Relaxed structures: Pt5Cu

In Pt5Cu, every Cu atom was replaced by Zn, Pd, Ag or Au. Each began in the structure of Pt5Cu, and the atoms and the lattice relaxed within its symmetry.

Pt5Cu (Cmmm), relaxed in HSE06 (our DFT code):
{"group": "Cmmm", "cell": {"a": 3.875, "b": 11.708, "c": 3.868}, "sites": [["Cu", "2c", 0, 0.5, 0.5], ["Pt", "2a", 0, 0, 0], ["Pt", "4i", 0, 0.3342, 0], ["Pt", "4j", 0, 0.1603, 0.5]]}

Pt5Cu (Cmmm), relaxed in HISS+SOC (our DFT code):
{"group": "Cmmm", "cell": {"a": 3.86, "b": 11.664, "c": 3.858}, "sites": [["Cu", "2c", 0, 0.5, 0.5], ["Pt", "2a", 0, 0, 0], ["Pt", "4i", 0, 0.3338, 0], ["Pt", "4j", 0, 0.1603, 0.5]]}

Pt5Cu (Cmmm), relaxed in BLYP (SIESTA):
{"group": "Cmmm", "cell": {"a": 3.992, "b": 12.069, "c": 3.993}, "sites": [["Cu", "2c", 0, 0.5, 0.5], ["Pt", "2a", 0, 0, 0], ["Pt", "4i", 0, 0.3345, 0], ["Pt", "4j", 0, 0.1604, 0.5]]}

Pt5Zn (Cmmm), relaxed in PBEsol (our DFT code):
{"group": "Cmmm", "cell": {"a": 3.898, "b": 11.674, "c": 3.877}, "sites": [["Pt", "2a", 0, 0, 0], ["Pt", "4i", 0, 0.3334, 0], ["Pt", "4j", 0, 0.1617, 0.5], ["Zn", "2c", 0, 0.5, 0.5]]}

Pt5Zn (Cmmm), relaxed in HSE06 (our DFT code):
{"group": "Cmmm", "cell": {"a": 3.923, "b": 11.753, "c": 3.865}, "sites": [["Pt", "2a", 0, 0, 0], ["Pt", "4i", 0, 0.333, 0], ["Pt", "4j", 0, 0.1607, 0.5], ["Zn", "2c", 0, 0.5, 0.5]]}

Pt5Zn (Cmmm), relaxed in HISS+SOC (our DFT code):
{"group": "Cmmm", "cell": {"a": 3.909, "b": 11.732, "c": 3.845}, "sites": [["Pt", "2a", 0, 0, 0], ["Pt", "4i", 0, 0.3329, 0], ["Pt", "4j", 0, 0.1606, 0.5], ["Zn", "2c", 0, 0.5, 0.5]]}

Pt5Zn (Cmmm), relaxed in BLYP (SIESTA):
{"group": "Cmmm", "cell": {"a": 4.014, "b": 12.103, "c": 4.016}, "sites": [["Pt", "2a", 0, 0, 0], ["Pt", "4i", 0, 0.3332, 0], ["Pt", "4j", 0, 0.1605, 0.5], ["Zn", "2c", 0, 0.5, 0.5]]}

Pt5Pd (Cmmm), relaxed in PBEsol (our DFT code):
{"group": "Cmmm", "cell": {"a": 3.91, "b": 11.72, "c": 3.909}, "sites": [["Pd", "2c", 0, 0.5, 0.5], ["Pt", "2a", 0, 0, 0], ["Pt", "4i", 0, 0.333, 0], ["Pt", "4j", 0, 0.1653, 0.5]]}

Pt5Pd (Cmmm), relaxed in HSE06 (our DFT code):
{"group": "Cmmm", "cell": {"a": 3.92, "b": 11.76, "c": 3.918}, "sites": [["Pd", "2c", 0, 0.5, 0.5], ["Pt", "2a", 0, 0, 0], ["Pt", "4i", 0, 0.3323, 0], ["Pt", "4j", 0, 0.1641, 0.5]]}

Pt5Pd (Cmmm), relaxed in HISS+SOC (our DFT code):
{"group": "Cmmm", "cell": {"a": 3.914, "b": 11.706, "c": 3.912}, "sites": [["Pd", "2c", 0, 0.5, 0.5], ["Pt", "2a", 0, 0, 0], ["Pt", "4i", 0, 0.3319, 0], ["Pt", "4j", 0, 0.164, 0.5]]}

Pt5Pd (Cmmm), relaxed in BLYP (SIESTA):
{"group": "Cmmm", "cell": {"a": 4.061, "b": 12.114, "c": 4.042}, "sites": [["Pd", "2c", 0, 0.5, 0.5], ["Pt", "2a", 0, 0, 0], ["Pt", "4i", 0, 0.3329, 0], ["Pt", "4j", 0, 0.1652, 0.5]]}

Pt5Ag (Cmmm), relaxed in HSE06 (our DFT code):
{"group": "Cmmm", "cell": {"a": 3.978, "b": 11.973, "c": 3.881}, "sites": [["Ag", "2c", 0, 0.5, 0.5], ["Pt", "2a", 0, 0, 0], ["Pt", "4i", 0, 0.3296, 0], ["Pt", "4j", 0, 0.1638, 0.5]]}

Pt5Ag (Cmmm), relaxed in HISS+SOC (our DFT code):
{"group": "Cmmm", "cell": {"a": 3.961, "b": 11.921, "c": 3.882}, "sites": [["Ag", "2c", 0, 0.5, 0.5], ["Pt", "2a", 0, 0, 0], ["Pt", "4i", 0, 0.3292, 0], ["Pt", "4j", 0, 0.164, 0.5]]}

Pt5Ag (Cmmm), relaxed in BLYP (SIESTA):
{"group": "Cmmm", "cell": {"a": 4.111, "b": 12.339, "c": 4.019}, "sites": [["Ag", "2c", 0, 0.5, 0.5], ["Pt", "2a", 0, 0, 0], ["Pt", "4i", 0, 0.3295, 0], ["Pt", "4j", 0, 0.1651, 0.5]]}

Pt5Au (Cmmm), relaxed in HSE06 (our DFT code):
{"group": "Cmmm", "cell": {"a": 4.01, "b": 11.963, "c": 3.88}, "sites": [["Au", "2c", 0, 0.5, 0.5], ["Pt", "2a", 0, 0, 0], ["Pt", "4i", 0, 0.3296, 0], ["Pt", "4j", 0, 0.1647, 0.5]]}

Pt5Au (Cmmm), relaxed in HISS+SOC (our DFT code):
{"group": "Cmmm", "cell": {"a": 3.989, "b": 11.869, "c": 3.893}, "sites": [["Au", "2c", 0, 0.5, 0.5], ["Pt", "2a", 0, 0, 0], ["Pt", "4i", 0, 0.3297, 0], ["Pt", "4j", 0, 0.165, 0.5]]}

Pt5Au (Cmmm), relaxed in BLYP (SIESTA):
{"group": "Cmmm", "cell": {"a": 4.123, "b": 12.312, "c": 4.052}, "sites": [["Au", "2c", 0, 0.5, 0.5], ["Pt", "2a", 0, 0, 0], ["Pt", "4i", 0, 0.3294, 0], ["Pt", "4j", 0, 0.1671, 0.5]]}

Pt5Ag (Cmmm), held on the lattice of Pt5Cu, relaxed in r2SCAN (our DFT code):
{"group": "Cmmm", "cell": {"a": 3.882, "b": 11.711, "c": 3.883}, "sites": [["Ag", "2c", 0, 0.5, 0.5], ["Pt", "2a", 0, 0, 0], ["Pt", "4i", 0, 0.3312, 0], ["Pt", "4j", 0, 0.1649, 0.5]]}

Pt5Ag (Cmmm), held on the lattice of Pt5Cu, relaxed in PBEsol (our DFT code):
{"group": "Cmmm", "cell": {"a": 3.866, "b": 11.614, "c": 3.866}, "sites": [["Ag", "2c", 0, 0.5, 0.5], ["Pt", "2a", 0, 0, 0], ["Pt", "4i", 0, 0.3315, 0], ["Pt", "4j", 0, 0.1652, 0.5]]}

Pt5Ag (Cmmm), held on the lattice of Pt5Cu, relaxed in HSE06 (our DFT code):
{"group": "Cmmm", "cell": {"a": 3.875, "b": 11.707, "c": 3.867}, "sites": [["Ag", "2c", 0, 0.5, 0.5], ["Pt", "2a", 0, 0, 0], ["Pt", "4i", 0, 0.3308, 0], ["Pt", "4j", 0, 0.1643, 0.5]]}

Pt5Ag (Cmmm), held on the lattice of Pt5Cu, relaxed in HISS+SOC (our DFT code):
{"group": "Cmmm", "cell": {"a": 3.86, "b": 11.664, "c": 3.858}, "sites": [["Ag", "2c", 0, 0.5, 0.5], ["Pt", "2a", 0, 0, 0], ["Pt", "4i", 0, 0.3304, 0], ["Pt", "4j", 0, 0.1643, 0.5]]}

Pt5Ag (Cmmm), held on the lattice of Pt5Cu, relaxed in BLYP (SIESTA):
{"group": "Cmmm", "cell": {"a": 3.993, "b": 12.069, "c": 3.993}, "sites": [["Ag", "2c", 0, 0.5, 0.5], ["Pt", "2a", 0, 0, 0], ["Pt", "4i", 0, 0.3306, 0], ["Pt", "4j", 0, 0.1653, 0.5]]}
